Relaxed structures: Ca3Zr3Sn2C2

Biaxial strain was applied to Ca3Zr3Sn2C2 in the (100) plane. Positive strain is tensile. The atoms and the rest of the lattice relaxed, so that the only stress is the imposed one.

Ca3Zr3Sn2C2 (P-4m2), -1% biaxial strain in the (100) plane, relaxed in PBEsol (VASP):
{"group": "Pmm2", "cell": {"a": 4.636, "b": 4.702, "c": 9.276}, "sites": [["C", "1d", 0.5, 0.5, 0.263], ["C", "1d", 0.5, 0.5, 0.7374], ["Ca", "1b", 0, 0.5, 0.2452], ["Ca", "1c", 0.5, 0, 0.7546], ["Ca", "1d", 0.5, 0.5, 0], ["Sn", "1a", 0, 0, 0.0012], ["Sn", "1a", 0, 0, 0.4998], ["Zr", "1b", 0, 0.5, 0.7377], ["Zr", "1c", 0.5, 0, 0.2612], ["Zr", "1d", 0.5, 0.5, 0.4998]]}

Ca3Zr3Sn2C2 (P-4m2), -0.5% biaxial strain in the (100) plane, relaxed in PBEsol (VASP):
{"group": "Pmm2", "cell": {"a": 4.66, "b": 4.693, "c": 9.323}, "sites": [["C", "1d", 0.5, 0.5, 0.2634], ["C", "1d", 0.5, 0.5, 0.7368], ["Ca", "1b", 0, 0.5, 0.2454], ["Ca", "1c", 0.5, 0, 0.7545], ["Ca", "1d", 0.5, 0.5, 0], ["Sn", "1a", 0, 0, 0.0006], ["Sn", "1a", 0, 0, 0.4999], ["Zr", "1b", 0, 0.5, 0.7376], ["Zr", "1c", 0.5, 0, 0.2619], ["Zr", "1d", 0.5, 0.5, 0.4999]]}

Ca3Zr3Sn2C2 (P-4m2), +0.5% biaxial strain in the (100) plane, relaxed in PBEsol (VASP):
{"group": "Pmm2", "cell": {"a": 4.674, "b": 4.707, "c": 9.417}, "sites": [["C", "1d", 0.5, 0.5, 0.2645], ["C", "1d", 0.5, 0.5, 0.7357], ["Ca", "1b", 0, 0.5, 0.2457], ["Ca", "1c", 0.5, 0, 0.7542], ["Ca", "1d", 0.5, 0.5, 0], ["Sn", "1a", 0, 0, 0.0007], ["Sn", "1a", 0, 0, 0.4999], ["Zr", "1b", 0, 0.5, 0.7367], ["Zr", "1c", 0.5, 0, 0.2627], ["Zr", "1d", 0.5, 0.5, 0.4999]]}

Ca3Zr3Sn2C2 (P-4m2), +1% biaxial strain in the (100) plane, relaxed in PBEsol (VASP):
{"group": "Pmm2", "cell": {"a": 4.664, "b": 4.73, "c": 9.463}, "sites": [["C", "1d", 0.5, 0.5, 0.2651], ["C", "1d", 0.5, 0.5, 0.7352], ["Ca", "1b", 0, 0.5, 0.2458], ["Ca", "1c", 0.5, 0, 0.7541], ["Ca", "1d", 0.5, 0.5, 0.9999], ["Sn", "1a", 0, 0, 0.0015], ["Sn", "1a", 0, 0, 0.4998], ["Zr", "1b", 0, 0.5, 0.7359], ["Zr", "1c", 0.5, 0, 0.2627], ["Zr", "1d", 0.5, 0.5, 0.4998]]}

Ca3Zr3Sn2C2 (P-4m2), +1% biaxial strain in the (100) plane, other dimensions held, relaxed in PBEsol (VASP):
{"group": "Pmm2", "cell": {"a": 4.683, "b": 4.73, "c": 9.463}, "sites": [["C", "1d", 0.5, 0.5, 0.2651], ["C", "1d", 0.5, 0.5, 0.7352], ["Ca", "1b", 0, 0.5, 0.2461], ["Ca", "1c", 0.5, 0, 0.7539], ["Ca", "1d", 0.5, 0.5, 0.9999], ["Sn", "1a", 0, 0, 0.0011], ["Sn", "1a", 0, 0, 0.4999], ["Zr", "1b", 0, 0.5, 0.7359], ["Zr", "1c", 0.5, 0, 0.263], ["Zr", "1d", 0.5, 0.5, 0.4998]]}
